Relaxed structures: FeAlF5

A uniaxial stress strained FeAlF5 along [010]. Positive strain is tensile. The atoms and the rest of the lattice relaxed, so that the only stress is the imposed one.

FeAlF5 (Immm), +0.75% uniaxial strain along [010], spin-polarized, relaxed in PBEsol (GPAW):
{"group": "Immm", "cell": {"a": 3.581, "b": 6.246, "c": 7.484}, "sites": [["Al", "2c", 0, 0, 0.5], ["F", "2d", 0, 0.5, 0], ["F", "4h", 0, 0.2944, 0.5], ["F", "4i", 0, 0, 0.2582], ["Fe", "2a", 0, 0, 0]]}

FeAlF5 (Immm), +1.5% uniaxial strain along [010], spin-polarized, relaxed in PBEsol (GPAW):
{"group": "Immm", "cell": {"a": 3.575, "b": 6.293, "c": 7.481}, "sites": [["Al", "2c", 0, 0, 0.5], ["F", "2d", 0, 0.5, 0], ["F", "4h", 0, 0.2932, 0.5], ["F", "4i", 0, 0, 0.2581], ["Fe", "2a", 0, 0, 0]]}

FeAlF5 (Immm), +2.25% uniaxial strain along [010], spin-polarized, relaxed in PBEsol (GPAW):
{"group": "Immm", "cell": {"a": 3.57, "b": 6.339, "c": 7.478}, "sites": [["Al", "2c", 0, 0, 0.5], ["F", "2d", 0, 0.5, 0], ["F", "4h", 0, 0.2921, 0.5], ["F", "4i", 0, 0, 0.258], ["Fe", "2a", 0, 0, 0]]}

FeAlF5 (Immm), +2.25% uniaxial strain along [010], other dimensions held, spin-polarized, relaxed in PBEsol (GPAW):
{"group": "Immm", "cell": {"a": 3.587, "b": 6.339, "c": 7.487}, "sites": [["Al", "2c", 0, 0, 0.5], ["F", "2d", 0, 0.5, 0], ["F", "4h", 0, 0.292, 0.5], ["F", "4i", 0, 0, 0.258], ["Fe", "2a", 0, 0, 0]]}
